Magnetic moments of Rb2KCrF6 (Fm-3m)

The starting structure is Materials Project mp-556264.

VASP relaxed the atoms and the lattice in PBE+U, with PBE PAW potentials (F, K_sv, Cr_pv, Rb_sv), a 520 eV cutoff, Gaussian smearing of 0.05 eV, U = 3.7 eV on Cr d and 5×5×5 k-points along the computed cell's own vectors. r2SCAN was run once at that geometry, with no U, from the same starting spins. Its potential for Cr has the 3p shell in the core. The spins are collinear and spin–orbit coupling is left out, so no moment has an orbital part. An atom's moment is the part within a sphere round it, so the atoms' moments needn't add up to the cell's. In a test, such moments on V to Ni lay typically 0.2 to 0.4 μB from measured ordered moments. In a test, a search of spin orders like the one below ended with antiparallel spins for three in four known antiferromagnets, and with parallel ones for seven in eight ferromagnets.

Computing times, on virtual CPUs of a shared Intel Xeon server
Method | k-points | Work | Runs | Total CPU time
PBE+U (VASP) | 5×5×5 | 1 cell of 10 atoms, relaxed | 6 | 2 h
r2SCAN (VASP) | 5×5×5 | 1 cell of 10 atoms, fixed geometry | 1 | 11 min
A total includes any relaxation, mostly from another method's geometry, and further runs for band edges, spin states, other properties or references, whose cells and meshes can differ.

The PBE+U formation energy is against the pure elements, each relaxed by the same method but with no U on Cr. It includes the fitted corrections of Wang et al. (2021) that the Materials Project uses: −0.462 eV for each F and −1.999 eV for each Cr. In a test on known compounds, such values lay typically 0.05 eV per atom from measured enthalpies, and over 0.18 in one case of ten. It doesn't show whether the crystal is stable against other compounds.

The crystal is cubic, Fm-3m (No. 225), with a = 9.004 Å. These and the sites are of the conventional cell, and the computed one has 10 atoms.

Element | Site | Position | Spin moment in PBE+U (μB) | Spin moment in r2SCAN (μB)
F | 24e | 0, 0, 0.2170 | 0.00 | 0.01
K | 4b | 0, 0, 1/2 | 0.00 | 0.00
Cr | 4a | 0, 0, 0 | 2.91 | 2.87
Rb | 8c | 1/4, 1/4, 1/4 | 0.00 | 0.00

Net spin moment of the 10-atom cell: PBE+U gives 3.00 μB, r2SCAN gives 3.00 μB
Formation energy: PBE+U gives −3.121 eV/atom
Volume: PBE+U gives 18.25 Å³ per atom

In PBE+U the state given has parallel spins, and a gap at the computed k-points. Its spins started with sizes of 4 μB on Cr. The crystal was first relaxed from a start with parallel spins, and two other patterns of signs were then tried at that geometry. The first state is the one given. The nearest other had antiparallel spins that cancel, and lay within 1 meV per atom of Cr of it, above or below. So small a difference leaves the true order open. The relaxation kept the symmetry of the atoms and their starting spins. Any distortions of under 0.02 Å were then averaged out.

The measured lattice constant a is 8.817 Å (Siebert and Hoppe, 1972), while PBE+U gives 9.004 Å.